Relaxed structures: Sc3InGaN5

One point defect at a time was put into Sc3InGaN5: N vacancy (site 4 of 5); Sc vacancy (site 2 of 3); O interstitial. The perfect cell has 40 atoms. Its lattice was held, and the atoms relaxed.

Sc3InGaN5 (R3m), relaxed in r2SCAN:
{"group": "R3m", "cell": {"a": 3.175, "c": 38.575}, "sites": [["Ga", "3a", 0, 0, 0.5985], ["In", "3a", 0, 0, 0.9985], ["N", "3a", 0, 0, 0.1006], ["N", "3a", 0, 0, 0.2955], ["N", "3a", 0, 0, 0.5014], ["N", "3a", 0, 0, 0.7008], ["N", "3a", 0, 0, 0.9014], ["Sc", "3a", 0, 0, 0.2019], ["Sc", "3a", 0, 0, 0.4003], ["Sc", "3a", 0, 0, 0.8011]]}

Sc3InGaN5 (R3m), relaxed in PBEsol:
{"group": "R3m", "cell": {"a": 3.162, "c": 38.377}, "sites": [["Ga", "3a", 0, 0, 0.5983], ["In", "3a", 0, 0, 0.9987], ["N", "3a", 0, 0, 0.1007], ["N", "3a", 0, 0, 0.2953], ["N", "3a", 0, 0, 0.5013], ["N", "3a", 0, 0, 0.7013], ["N", "3a", 0, 0, 0.901], ["Sc", "3a", 0, 0, 0.2017], ["Sc", "3a", 0, 0, 0.4005], ["Sc", "3a", 0, 0, 0.8011]]}

A neutral N vacancy (site 4 of 5) in Sc3InGaN5 (R3m), 40-atom cell, relaxed in r2SCAN:
{"group": "R3m", "cell": {"a": 6.35, "c": 38.575}, "sites": [["Ga", "3a", 0, 0, 0.5985], ["Ga", "9b", 0.1715, 0.343, 0.9326], ["In", "3a", 0, 0, 0.9986], ["In", "9b", 0.1671, 0.3342, 0.3326], ["N", "3a", 0, 0, 0.1006], ["N", "3a", 0, 0, 0.295], ["N", "3a", 0, 0, 0.5019], ["N", "3a", 0, 0, 0.7007], ["N", "9b", 0.0004, 0.5002, 0.1006], ["N", "9b", 0.0013, 0.5006, 0.5021], ["N", "9b", 0.1667, 0.3335, 0.0337], ["N", "9b", 0.1675, 0.3349, 0.6282], ["N", "9b", 0.1676, 0.3351, 0.2348], ["Sc", "3a", 0, 0, 0.201], ["Sc", "3a", 0, 0, 0.4008], ["Sc", "3a", 0, 0, 0.8015], ["Sc", "9b", 0.0001, 0.5001, 0.4008], ["Sc", "9b", 0.001, 0.5005, 0.8007], ["Sc", "9b", 0.0086, 0.5043, 0.2008]]}

A neutral N vacancy (site 4 of 5) in Sc3InGaN5 (R3m), 40-atom cell, relaxed in PBEsol:
{"group": "R3m", "cell": {"a": 6.324, "c": 38.377}, "sites": [["Ga", "3a", 0, 0, 0.5983], ["Ga", "9b", 0.171, 0.3419, 0.9323], ["In", "3a", 0, 0, 0.9989], ["In", "9b", 0.1671, 0.3341, 0.3328], ["N", "3a", 0, 0, 0.1008], ["N", "3a", 0, 0, 0.2949], ["N", "3a", 0, 0, 0.5019], ["N", "3a", 0, 0, 0.7011], ["N", "9b", 0.0005, 0.5002, 0.1007], ["N", "9b", 0.0014, 0.5007, 0.502], ["N", "9b", 0.1667, 0.3335, 0.0341], ["N", "9b", 0.1674, 0.3349, 0.6281], ["N", "9b", 0.1677, 0.3353, 0.2344], ["Sc", "3a", 0, 0, 0.2009], ["Sc", "3a", 0, 0, 0.401], ["Sc", "3a", 0, 0, 0.8015], ["Sc", "9b", 0.0002, 0.5001, 0.401], ["Sc", "9b", 0.0011, 0.5005, 0.8007], ["Sc", "9b", 0.0088, 0.5044, 0.2006]]}

A neutral Sc vacancy (site 2 of 3) in Sc3InGaN5 (R3m), 40-atom cell, relaxed in r2SCAN:
{"group": "R3m", "cell": {"a": 6.35, "c": 38.575}, "sites": [["Ga", "3a", 0, 0, 0.5972], ["Ga", "9b", 0.0016, 0.5008, 0.5981], ["In", "3a", 0, 0, 0.9989], ["In", "9b", 0.1672, 0.3343, 0.332], ["N", "3a", 0, 0, 0.1013], ["N", "3a", 0, 0, 0.2956], ["N", "3a", 0, 0, 0.5009], ["N", "3a", 0, 0, 0.7012], ["N", "3a", 0, 0, 0.9013], ["N", "9b", 0.0034, 0.5017, 0.7002], ["N", "9b", 0.0181, 0.5091, 0.0985], ["N", "9b", 0.1671, 0.3343, 0.6289], ["N", "9b", 0.1684, 0.3368, 0.2356], ["N", "9b", 0.1754, 0.3507, 0.8371], ["Sc", "3a", 0, 0, 0.2026], ["Sc", "3a", 0, 0, 0.3994], ["Sc", "9b", 0.007, 0.5035, 0.4025], ["Sc", "9b", 0.1668, 0.3336, 0.1344], ["Sc", "9b", 0.1703, 0.3407, 0.5329]]}

A neutral Sc vacancy (site 2 of 3) in Sc3InGaN5 (R3m), 40-atom cell, relaxed in PBEsol:
{"group": "R3m", "cell": {"a": 6.324, "c": 38.377}, "sites": [["Ga", "3a", 0, 0, 0.5971], ["Ga", "9b", 0.0013, 0.5006, 0.5978], ["In", "3a", 0, 0, 0.999], ["In", "9b", 0.1671, 0.3342, 0.3322], ["N", "3a", 0, 0, 0.1014], ["N", "3a", 0, 0, 0.2954], ["N", "3a", 0, 0, 0.5008], ["N", "3a", 0, 0, 0.7017], ["N", "3a", 0, 0, 0.9009], ["N", "9b", 0.0039, 0.5019, 0.7007], ["N", "9b", 0.0181, 0.5091, 0.0987], ["N", "9b", 0.167, 0.334, 0.6288], ["N", "9b", 0.1685, 0.3369, 0.2352], ["N", "9b", 0.1753, 0.3506, 0.8369], ["Sc", "3a", 0, 0, 0.2024], ["Sc", "3a", 0, 0, 0.3996], ["Sc", "9b", 0.0068, 0.5034, 0.4026], ["Sc", "9b", 0.1668, 0.3336, 0.1344], ["Sc", "9b", 0.1702, 0.3405, 0.5328]]}

A neutral O interstitial in Sc3InGaN5 (R3m), 40-atom cell, relaxed in r2SCAN:
41
Lattice="3.1751 5.4994 0 6.3502 0 0 0 -3.6663 -12.8584" pbc="T T T"
In 6.285 1.743 -12.854
In 1.549 -1.027 -12.781
N 1.432 -3.058 -11.613
N 4.689 -2.865 -11.447
N 3.119 -0.159 -11.421
N 6.311 -0.159 -11.389
Ga 6.281 -2.074 -10.459
Ga 3.436 -1.843 -10.289
Ga 4.776 0.886 -10.256
Ga 7.888 0.94 -10.185
O 1.63 -1.668 -9.643
N 3.107 1.893 -9.069
N 6.353 1.864 -9.059
N 4.693 -0.857 -9.041
N 1.548 -0.54 -8.815
Sc 7.899 2.822 -7.781
Sc 4.726 2.856 -7.789
Sc 3.182 0.136 -7.712
Sc 6.252 0.11 -7.729
N 3.137 -1.779 -6.467
N 6.301 -1.78 -6.469
N 4.72 1.002 -6.459
N 7.893 0.987 -6.445
Sc 1.543 -0.871 -5.191
Sc 4.718 -0.884 -5.173
Sc 3.128 1.886 -5.178
Sc 6.31 1.885 -5.183
N 3.135 0.012 -3.891
N 6.302 0.01 -3.887
N 4.715 2.757 -3.891
N 7.894 2.766 -3.891
Sc 1.542 0.905 -2.6
Sc 4.715 0.913 -2.608
Sc 3.131 3.647 -2.615
Sc 6.307 3.651 -2.607
N 4.723 4.524 -1.406
N 3.129 1.795 -1.343
N 6.304 1.8 -1.349
N 7.876 4.535 -1.329
In 9.452 5.359 -0.058
In 4.723 2.709 -0.019

A neutral O interstitial in Sc3InGaN5 (R3m), 40-atom cell, relaxed in PBEsol:
41
Lattice="3.1619 5.4766 0 6.3239 0 0 0 -3.6511 -12.7923" pbc="T T T"
In 1.539 -1.024 -12.712
N 1.476 -3.033 -11.562
N 4.682 -2.849 -11.397
N 3.1 -0.143 -11.337
N 6.288 -0.138 -11.332
Ga 6.142 -1.967 -10.332
Ga 3.369 -1.878 -10.259
Ga 4.723 0.914 -10.198
Ga 7.867 0.927 -10.135
O 1.572 -1.676 -9.599
N 4.709 -0.885 -9.018
N 3.096 1.865 -9.005
N 6.325 1.86 -9.002
N 1.548 -0.573 -8.749
Sc 3.175 0.12 -7.669
Sc 6.236 0.11 -7.677
Sc 4.708 2.836 -7.736
Sc 7.87 2.796 -7.731
N 3.134 -1.779 -6.429
N 6.278 -1.779 -6.429
N 4.706 0.984 -6.424
N 7.868 0.971 -6.418
Sc 1.542 -0.873 -5.16
Sc 6.289 1.874 -5.151
Sc 4.704 -0.884 -5.149
Sc 3.12 1.874 -5.15
N 3.126 0.011 -3.873
N 6.281 0.01 -3.871
N 4.702 2.742 -3.88
N 7.866 2.751 -3.877
Sc 1.539 0.904 -2.593
Sc 4.701 0.912 -2.6
Sc 3.119 3.637 -2.603
Sc 6.286 3.638 -2.6
N 3.12 1.797 -1.353
N 6.281 1.799 -1.358
N 4.703 4.51 -1.422
N 7.854 4.52 -1.337
In 4.701 2.71 -0.031
In 6.27 5.382 -0.018
In 9.423 5.36 -0.049
